KCdCoF6 (Imma)

The starting structure is that of CsMgCoF6 (Imma), with Cs replaced by K, and Mg replaced by Cd.

VASP relaxed the atoms and the lattice in PBE+U, with PBE PAW potentials (F, K_sv, Co, Cd), a 520 eV cutoff, Gaussian smearing of 0.05 eV, U = 3.32 eV on Co d and 4×4×4 k-points along the computed cell's own vectors. r2SCAN was run once at that geometry, with no U, from the same starting spins. The spins are collinear and spin–orbit coupling is left out, so no moment has an orbital part. An atom's moment is the part within a sphere round it, so the atoms' moments needn't add up to the cell's. In a test, such moments on V to Ni lay typically 0.2 to 0.4 μB from measured ordered moments. In a test, a search of spin orders like the one below ended with antiparallel spins for three in four known antiferromagnets, and with parallel ones for seven in eight ferromagnets.

Computing times, on virtual CPUs of a shared Intel Xeon server
Method | k-points | Work | Runs | Total CPU time
PBE+U (VASP) | 4×4×4 | 1 cell of 18 atoms, relaxed | 16 | 9.8 h
r2SCAN (VASP) | 4×4×4 | 1 cell of 18 atoms, fixed geometry | 1 | 2.5 h
A total includes any relaxation, mostly from another method's geometry, and further runs for band edges, spin states, other properties or references, whose cells and meshes can differ.

The atoms moved far, or the cell changed much in shape, as it relaxed. So its bonds may not be those of the starting structure. The PBE+U formation energy is against the pure elements, each relaxed by the same method but with no U on Co. It includes the fitted corrections of Wang et al. (2021) that the Materials Project uses: −0.462 eV for each F and −1.638 eV for each Co. In a test on known compounds, such values lay typically 0.05 eV per atom from measured enthalpies, and over 0.18 in one case of ten. It doesn't show whether the crystal is stable against other compounds.

The crystal is orthorhombic (Imma). Its 18-atom cell in fractional coordinates:
a, b, c = 7.28, 7.28, 7.28 Å; α, β, γ = 119.18°, 118.54°, 91.98°
F 0.6894 0.9394 0.75
F 0.385 0.635 0.75
F 0.9005 0.6863 0.845
F 0.3413 0.0555 0.655
F 0.9005 0.0555 0.2143
F 0.3413 0.6863 0.2857
F 0.3106 0.0606 0.25
F 0.615 0.365 0.25
F 0.0995 0.3137 0.155
F 0.6587 0.9445 0.345
F 0.0995 0.9445 0.7857
F 0.6587 0.3137 0.7143
K 0.9027 0.6527 0.25
K 0.0973 0.3473 0.75
Co 0.5 0 0.5
Co 0 0 0
Cd 0.5 0 0
Cd 0.5 0.5 0.5

Spin moments in μB, in the same order of atoms:
PBE+U: 0.00 0.00 −0.12 0.12 −0.12 0.12 0.00 0.00 −0.12 0.12 −0.12 0.12 0.00 0.00 3.24 −3.24 0.00 0.00
r2SCAN: 0.00 0.00 −0.13 0.13 −0.13 0.13 0.00 0.00 −0.13 0.13 −0.13 0.13 0.00 0.00 3.21 −3.21 0.00 0.00

Net spin moment of the 18-atom cell: PBE+U gives 0.00 μB, r2SCAN gives 0.00 μB
Formation energy: PBE+U gives −2.521 eV/atom
Volume: PBE+U gives 15.41 Å³ per atom

In PBE+U the state given has antiparallel spins that cancel, and a gap at the computed k-points. Its spins started with sizes of 4 μB on Co. The crystal was first relaxed from a start with parallel spins, and one other pattern of signs was then tried at that geometry. That lay 32 meV per atom of Co below the first state, so it was relaxed in its turn and is the one given. The first had parallel spins, with a net moment of 8.00 μB for this cell. An order that wasn't tried may lie lower. The same was done from low starting moments on Co, which ended 38 meV per atom higher, with no moment on Co. The relaxation kept the symmetry of the atoms and their starting spins. Any distortions of under 0.02 Å were then averaged out.